Relaxed structures from a DFT study of SiGe (F-43m) with In on 3.7% of the Ge sites (8.7×10²⁰ cm⁻³); ordered alloy, periodic array of neutral dopants, at the undoped r2SCAN lattice

They can include metastable forms, forms that only their symmetry keeps from distorting, and reference structures, such as a clean host or a free molecule. Many lattices were held, and may come from another functional.

A doped cell (Ge26InSi27), relaxed in r2SCAN on the undoped crystal's lattice:
{"group": "F-43m", "cell": {"a": 16.64}, "sites": [["Ge", "16e", 0.1666, 0.1666, 0.3334], ["Ge", "16e", 0.1667, 0.1667, 0.6667], ["Ge", "24f", 0, 0, 0.3332], ["Ge", "48h", 0.0005, 0.1674, 0.8326], ["In", "4a", 0, 0, 0], ["Si", "4c", 0.25, 0.25, 0.25], ["Si", "16e", 0.0833, 0.0833, 0.5833], ["Si", "16e", 0.087, 0.087, 0.913], ["Si", "24g", 0.0831, 0.25, 0.75], ["Si", "48h", 0.0833, 0.0833, 0.2498]]}
